Crystal record: MgMn3Se2Te2 (P3m1)

This crystal was modelled from MgZn3Se2Te2 (P3m1; itself made from ZnSe by substitution) by replacing Zn by Mn.

We optimised the atoms and lattice with plane-wave r2SCAN in VASP, keeping the symmetry. We then ran the hybrid HSE06 (VASP) on the result. For comparison we relaxed it with PBEsol (VASP).

Computing times, on virtual CPUs of a shared Intel Xeon server
Method | k-points | One run
r2SCAN (VASP) | 10×10×3 | not given
PBEsol (VASP) | 10×10×3 | not given
HSE06 (VASP) | 6×6×2 | not given
PBEsol+DMFT (w2dynamics) | 10×10×2 | 27 min on 8 CPUs
One run is the wall time to compute the 8-atom cell from scratch, at fixed geometry with those k-points, plus any analysis of its bands, orbitals and charges, which differs between methods. DMFT's k-points and times are for primitive cells, which can have fewer atoms, and one run covers its bands and all the iterations of its loop.

Spin-orbit coupling is left out of the properties listed below, though the crystal holds Te. The formation energy's elemental references include antiferromagnetic fcc Mn. The spins were started parallel, and another order may lie lower.

Property | r2SCAN | HSE06 | PBEsol
Band gap (eV) | 1.02 | 1.64 | 0.00
Formation energy (eV/atom) | −0.831 | n/a | −0.243
Spin moment per atom (μB) | 1.87 | 1.87 | 1.87
Volume per atom (Å³) | 29.28 | n/a | 28.12

In r2SCAN the valence edge is mainly Te p and Mn d; the conduction edge is mainly Mn d. Dynamical mean-field theory (PBEsol+DMFT in w2dynamics; U = 6 eV and J = 0.76 eV on Mn d; a static U of 3 eV on Se p and 2 eV on Te p) describes the paramagnet at 600 K. Such results depend on U and J, and a gap is typically 0.6 eV off. The paramagnet is an insulator, whose gap is set by a wide band with few states. It has a gap of about 2.1 eV and unscreened d moments of up to 4.8 μB.

At 0 K, the machine-learned potential PET-OMat-S finds no imaginary vibration in a supercell of 32 atoms.

data_MgMn3Se2Te2
_symmetry_space_group_name_H-M 'P3m1'
_symmetry_Int_Tables_number 156
_cell_length_a 4.374
_cell_length_b 4.374
_cell_length_c 14.142
_cell_angle_alpha 90
_cell_angle_beta 90
_cell_angle_gamma 120
loop_
_atom_site_label
_atom_site_fract_x
_atom_site_fract_y
_atom_site_fract_z
Mg1 0.3333 0.6667 0.499
Mn1 0.3333 0.6667 0.9994
Mn2 0.6667 0.3333 0.2289
Mn3 0.6667 0.3333 0.77
Se1 0.3333 0.6667 0.1807
Se2 0.6667 0.3333 0.9506
Te1 0.6667 0.3333 0.424
Te2 0.3333 0.6667 0.6973